Computed properties of NbTi2C2 (R-3m)

This crystal was modelled from NbV2C2 (R-3m) by replacing V by Ti.

Structure relaxed by r2SCAN in our DFT code. Relaxed separately: the hybrid HSE06 (our DFT code).

Computing times, on virtual CPUs of a shared AMD EPYC server
Method | k-points | One run
r2SCAN (our DFT code) | 14×14×14 | 71 s on 1 CPU
r2SCAN+SOC (our DFT code) | 14×14×14 | 70 s on 2 CPUs
HSE06 (our DFT code) | 11×11×11 | 32 s on 8 CPUs
HISS (our DFT code) | 11×11×11 | 32 s on 8 CPUs
One run is the wall time to compute the 5-atom cell from scratch, at fixed geometry with those k-points, plus any analysis of its bands, orbitals and charges, which differs between methods.

The formation energy's elemental references include diamond-cubic C. The plasma energy is the unscreened one, from the bands' slopes on the Fermi surface, which was sampled on a fine grid of its own, and not on the k-mesh. It is not the plasmon's energy, which is shifted by transitions between bands. Among metals that have been measured, Drude fits to optical data mostly come within 10% of such values for simple and noble metals. They are up to about 40% lower for transition metals and their compounds, and lower still for strongly correlated ones. The mean over directions is a root mean square. The product ρλ of resistivity and mean free path follows from the Fermi surface alone, which was sampled on a fine grid of its own, and not on the k-mesh. It assumes one mean free path λ for all electrons, and gives neither ρ nor λ by itself. The smaller it is, the less resistivity a thin film's or wire's surfaces add. As a guide to real films it is rough: among metals that have been measured, fits to resistivity against thickness match it for some, and are larger for most, at times tenfold. The mean over directions is a harmonic one. HSE06 tends to make a metal's bands too wide and its moments too large, so a GGA is often nearer to measurement.

The crystal is trigonal (R-3m). Its primitive cell in extended XYZ format, in Å:
5
Lattice="-1.5565 2.696 0 1.5565 2.696 0 -1.5565 -0.8987 -7.4115" pbc="T T T"
C -1.557 0.899 -6.059
C 0 3.595 -1.353
Ti 0 1.797 -2.436
Ti -1.557 2.696 -4.976
Nb 0 0 0

At 0 K, PBEsol in our DFT code finds it unstable against strain, though PBEsol in the program VASP finds no imaginary vibration at the zone centre.

Property | r2SCAN | HSE06
Formation energy (eV/atom) | −0.827 | −0.832
Volume per atom (Å³) | 12.44 | 12.26
Drude plasma energy (mean over directions), in eV | 3.46 | n/a
Resistivity times mean free path, ρλ (mean over directions), in 10⁻¹⁶ Ω m² | 11.7 | n/a

It has no band gap in r2SCAN, and the states at the Fermi level are mainly Ti d. It has none in HSE06 or HISS either.